Relaxed structures: YScIn2N4

One point defect at a time was put into YScIn2N4: Y-on-Sc antisite; Sc-on-Y antisite. The perfect cell has 32 atoms. Its lattice was held, and the atoms relaxed.

A neutral Y-on-Sc antisite in YScIn2N4 (R-3m), 32-atom cell, relaxed in PBE (Quantum ESPRESSO):
{"group": "R-3m", "cell": {"a": 6.725, "c": 31.919}, "sites": [["In", "6c", 0, 0, 0.252], ["In", "18h", 0.0022, 0.5011, 0.2515], ["N", "6c", 0, 0, 0.1235], ["N", "6c", 0, 0, 0.3719], ["N", "18h", 0.0006, 0.5003, 0.124], ["N", "18h", 0.0093, 0.5046, 0.3727], ["Sc", "9e", 0, 0.5, 0], ["Y", "3a", 0, 0, 0], ["Y", "3b", 0, 0, 0.5], ["Y", "9d", 0, 0.5, 0.5]]}

A neutral Sc-on-Y antisite in YScIn2N4 (R-3m), 32-atom cell, relaxed in PBE (Quantum ESPRESSO):
{"group": "R-3m", "cell": {"a": 6.725, "c": 31.919}, "sites": [["In", "6c", 0, 0, 0.2523], ["In", "18h", 0.002, 0.501, 0.2515], ["N", "6c", 0, 0, 0.1236], ["N", "6c", 0, 0, 0.3716], ["N", "18h", 0.0009, 0.5004, 0.372], ["N", "18h", 0.0095, 0.5047, 0.1249], ["Sc", "3a", 0, 0, 0], ["Sc", "3b", 0, 0, 0.5], ["Sc", "9e", 0, 0.5, 0], ["Y", "9d", 0, 0.5, 0.5]]}
